Relaxed structures: Cd4Se3Te

In Cd4Se3Te, every Cd atom was replaced by Ge, Hg or Pb. Each began in the structure of Cd4Se3Te, and the atoms and the lattice relaxed within its symmetry.

Cd4Se3Te (R3m), relaxed in r2SCAN (VASP):
{"group": "R3m", "cell": {"a": 4.419, "c": 43.283}, "sites": [["Cd", "3a", 0, 0, 0.2528], ["Cd", "3a", 0, 0, 0.5054], ["Cd", "3a", 0, 0, 0.7578], ["Cd", "3a", 0, 0, 0.9999], ["Se", "3a", 0, 0, 0.1913], ["Se", "3a", 0, 0, 0.4439], ["Se", "3a", 0, 0, 0.9386], ["Te", "3a", 0, 0, 0.6923]]}

Cd4Se3Te (R3m), relaxed in PBEsol (Quantum ESPRESSO):
{"group": "R3m", "cell": {"a": 4.379, "c": 42.925}, "sites": [["Cd", "3a", 0, 0, 0.0002], ["Cd", "3a", 0, 0, 0.2421], ["Cd", "3a", 0, 0, 0.4946], ["Cd", "3a", 0, 0, 0.7472], ["Se", "3a", 0, 0, 0.0614], ["Se", "3a", 0, 0, 0.5561], ["Se", "3a", 0, 0, 0.8087], ["Te", "3a", 0, 0, 0.3076]]}

Ge4Se3Te (R3m), unstable to distortion according to a learned potential, relaxed in r2SCAN (VASP):
{"group": "R3m", "cell": {"a": 4.888, "c": 31.943}, "sites": [["Ge", "3a", 0, 0, 0.0103], ["Ge", "3a", 0, 0, 0.2614], ["Ge", "3a", 0, 0, 0.5136], ["Ge", "3a", 0, 0, 0.7665], ["Se", "3a", 0, 0, 0.1828], ["Se", "3a", 0, 0, 0.4349], ["Se", "3a", 0, 0, 0.9315], ["Te", "3a", 0, 0, 0.681]]}

Ge4Se3Te (R3m), unstable to distortion according to a learned potential, relaxed in PBEsol (Quantum ESPRESSO):
{"group": "R3m", "cell": {"a": 4.82, "c": 31.196}, "sites": [["Ge", "3a", 0, 0, 0.0111], ["Ge", "3a", 0, 0, 0.2627], ["Ge", "3a", 0, 0, 0.5146], ["Ge", "3a", 0, 0, 0.768], ["Se", "3a", 0, 0, 0.1816], ["Se", "3a", 0, 0, 0.4337], ["Se", "3a", 0, 0, 0.9303], ["Te", "3a", 0, 0, 0.6801]]}

Hg4Se3Te (R3m), relaxed in PBEsol (Quantum ESPRESSO):
{"group": "R3m", "cell": {"a": 4.409, "c": 43.259}, "sites": [["Hg", "3a", 0, 0, 0.0002], ["Hg", "3a", 0, 0, 0.2424], ["Hg", "3a", 0, 0, 0.4946], ["Hg", "3a", 0, 0, 0.7471], ["Se", "3a", 0, 0, 0.0611], ["Se", "3a", 0, 0, 0.5562], ["Se", "3a", 0, 0, 0.8087], ["Te", "3a", 0, 0, 0.3077]]}

Pb4Se3Te (R3m), unstable to distortion according to a learned potential, relaxed in r2SCAN (VASP):
{"group": "R3m", "cell": {"a": 4.248, "c": 61.252}, "sites": [["Pb", "3a", 0, 0, 0.0007], ["Pb", "3a", 0, 0, 0.2452], ["Pb", "3a", 0, 0, 0.4972], ["Pb", "3a", 0, 0, 0.7492], ["Se", "3a", 0, 0, 0.0586], ["Se", "3a", 0, 0, 0.5546], ["Se", "3a", 0, 0, 0.8066], ["Te", "3a", 0, 0, 0.3057]]}

Pb4Se3Te (R3m), unstable to distortion according to a learned potential, relaxed in PBEsol (Quantum ESPRESSO):
{"group": "R3m", "cell": {"a": 4.245, "c": 58.423}, "sites": [["Pb", "3a", 0, 0, 0.0014], ["Pb", "3a", 0, 0, 0.2456], ["Pb", "3a", 0, 0, 0.4977], ["Pb", "3a", 0, 0, 0.7497], ["Se", "3a", 0, 0, 0.0582], ["Se", "3a", 0, 0, 0.5541], ["Se", "3a", 0, 0, 0.8062], ["Te", "3a", 0, 0, 0.3052]]}

Hg4Se3Te (R3m), held on the lattice of Cd4Se3Te, relaxed in r2SCAN (VASP):
{"group": "R3m", "cell": {"a": 4.419, "c": 43.281}, "sites": [["Hg", "3a", 0, 0, 0.0001], ["Hg", "3a", 0, 0, 0.253], ["Hg", "3a", 0, 0, 0.5054], ["Hg", "3a", 0, 0, 0.7574], ["Se", "3a", 0, 0, 0.1913], ["Se", "3a", 0, 0, 0.4437], ["Se", "3a", 0, 0, 0.9389], ["Te", "3a", 0, 0, 0.6922]]}

Hg4Se3Te (R3m), held on the lattice of Cd4Se3Te, relaxed in PBEsol (Quantum ESPRESSO):
{"group": "R3m", "cell": {"a": 4.379, "c": 42.925}, "sites": [["Hg", "3a", 0, 0, 0.253], ["Hg", "3a", 0, 0, 0.5055], ["Hg", "3a", 0, 0, 0.7577], ["Hg", "3a", 0, 0, 0.9997], ["Se", "3a", 0, 0, 0.1913], ["Se", "3a", 0, 0, 0.4438], ["Se", "3a", 0, 0, 0.9388], ["Te", "3a", 0, 0, 0.6924]]}
